Relaxed structures: V3Mo5

The amount of Ti in V3Mo5 was varied, by putting it in place of one V atom (site 2 of 2) in cells of 32 and 16 atoms. In each cell the atoms and the lattice relaxed.

V3Mo5 (P4/mmm), relaxed in HSE06:
{"group": "P4/mmm", "cell": {"a": 3.066, "c": 12.259}, "sites": [["Mo", "1b", 0, 0, 0.5], ["Mo", "2g", 0, 0, 0.2515], ["Mo", "2h", 0.5, 0.5, 0.1246], ["V", "1a", 0, 0, 0], ["V", "2h", 0.5, 0.5, 0.377]]}

Ti substituting for V (site 2 of 2) in V3Mo5 (P4/mmm), 8.33% Ti, relaxed in r2SCAN:
{"group": "I4mm", "cell": {"a": 6.18, "c": 24.669}, "sites": [["Mo", "2a", 0, 0, 0.1876], ["Mo", "2a", 0, 0, 0.3121], ["Mo", "2a", 0, 0, 0.6877], ["Mo", "2a", 0, 0, 0.8122], ["Mo", "4b", 0, 0.5, 0.1877], ["Mo", "4b", 0, 0.5, 0.312], ["Mo", "8c", 0.2477, 0.2477, 0.0008], ["Mo", "8c", 0.2482, 0.2482, 0.875], ["Mo", "8c", 0.2498, 0.2498, 0.6246], ["Ti", "2a", 0, 0, 0.4384], ["V", "2a", 0, 0, 0.0616], ["V", "2a", 0, 0, 0.5617], ["V", "2a", 0, 0, 0.9385], ["V", "4b", 0, 0.5, 0.0619], ["V", "4b", 0, 0.5, 0.4386], ["V", "8c", 0.2498, 0.2498, 0.2497]]}

Ti substituting for V (site 2 of 2) in V3Mo5 (P4/mmm), 8.33% Ti, relaxed in PBEsol:
{"group": "I4mm", "cell": {"a": 6.139, "c": 24.494}, "sites": [["Mo", "2a", 0, 0, 0.1877], ["Mo", "2a", 0, 0, 0.312], ["Mo", "2a", 0, 0, 0.6878], ["Mo", "2a", 0, 0, 0.8121], ["Mo", "4b", 0, 0.5, 0.1877], ["Mo", "4b", 0, 0.5, 0.3119], ["Mo", "8c", 0.2479, 0.2479, 0.0007], ["Mo", "8c", 0.2483, 0.2483, 0.8751], ["Mo", "8c", 0.2499, 0.2499, 0.6244], ["Ti", "2a", 0, 0, 0.4385], ["V", "2a", 0, 0, 0.0615], ["V", "2a", 0, 0, 0.5617], ["V", "2a", 0, 0, 0.9385], ["V", "4b", 0, 0.5, 0.0618], ["V", "4b", 0, 0.5, 0.4386], ["V", "8c", 0.2498, 0.2498, 0.2497]]}

Ti substituting for V (site 2 of 2) in V3Mo5 (P4/mmm), 8.33% Ti, relaxed in HSE06:
{"group": "I4mm", "cell": {"a": 6.147, "c": 24.551}, "sites": [["Mo", "2a", 0, 0, 0.1877], ["Mo", "2a", 0, 0, 0.3121], ["Mo", "2a", 0, 0, 0.6878], ["Mo", "2a", 0, 0, 0.8122], ["Mo", "4b", 0, 0.5, 0.1877], ["Mo", "4b", 0, 0.5, 0.3118], ["Mo", "8c", 0.2473, 0.2473, 0.0009], ["Mo", "8c", 0.2479, 0.2479, 0.8749], ["Mo", "8c", 0.2498, 0.2498, 0.6245], ["Ti", "2a", 0, 0, 0.4384], ["V", "2a", 0, 0, 0.0616], ["V", "2a", 0, 0, 0.5617], ["V", "2a", 0, 0, 0.9384], ["V", "4b", 0, 0.5, 0.062], ["V", "4b", 0, 0.5, 0.4385], ["V", "8c", 0.2497, 0.2497, 0.2497]]}

Ti substituting for V (site 2 of 2) in V3Mo5 (P4/mmm), 16.7% Ti, relaxed in r2SCAN:
16
Lattice="-3.0903 3.0903 0 -3.0903 -3.0903 0 3.0903 0 12.3842" pbc="T T T"
Mo -1.545 -1.545 1.534
Mo -1.545 1.545 1.522
Mo -3.09 0 3.075
Mo 0 0 3.075
Ti -1.545 -1.545 4.665
V -1.545 1.545 4.673
Mo -3.09 0 6.233
Mo 0 0 6.233
V -1.545 -1.545 7.722
V -1.545 1.545 7.738
Mo -3.09 0 9.283
Mo 0 0 9.283
Mo -1.545 -1.545 10.833
Mo -1.545 1.545 10.849
V -3.09 0 12.371
V 0 0 12.371

Ti substituting for V (site 2 of 2) in V3Mo5 (P4/mmm), 16.7% Ti, relaxed in PBEsol:
16
Lattice="-3.0687 3.0687 0 -3.0687 -3.0687 0 3.0687 0 12.302" pbc="T T T"
Mo -1.534 -1.534 1.521
Mo -1.534 1.534 1.512
Mo -3.069 0 3.06
Mo 0 0 3.06
Ti -1.534 -1.534 4.635
V -1.534 1.534 4.642
Mo -3.069 0 6.188
Mo 0 0 6.188
V -1.534 -1.534 7.672
V -1.534 1.534 7.683
Mo -3.069 0 9.218
Mo 0 0 9.218
Mo -1.534 -1.534 10.764
Mo -1.534 1.534 10.777
V -3.069 0 12.29
V 0 0 12.29

Ti substituting for V (site 2 of 2) in V3Mo5 (P4/mmm), 16.7% Ti, relaxed in HSE06:
16
Lattice="-3.0738 3.0738 0 -3.0738 -3.0738 0 3.0738 0 12.3247" pbc="T T T"
Mo -1.537 -1.537 1.529
Mo -1.537 1.537 1.509
Mo -3.074 0 3.057
Mo 0 0 3.057
Ti -1.537 -1.537 4.641
V -1.537 1.537 4.649
Mo -3.074 0 6.207
Mo 0 0 6.207
V -1.537 -1.537 7.682
V -1.537 1.537 7.707
Mo -3.074 0 9.238
Mo 0 0 9.238
Mo -1.537 -1.537 10.78
Mo -1.537 1.537 10.803
V -3.074 0 12.31
V 0 0 12.31
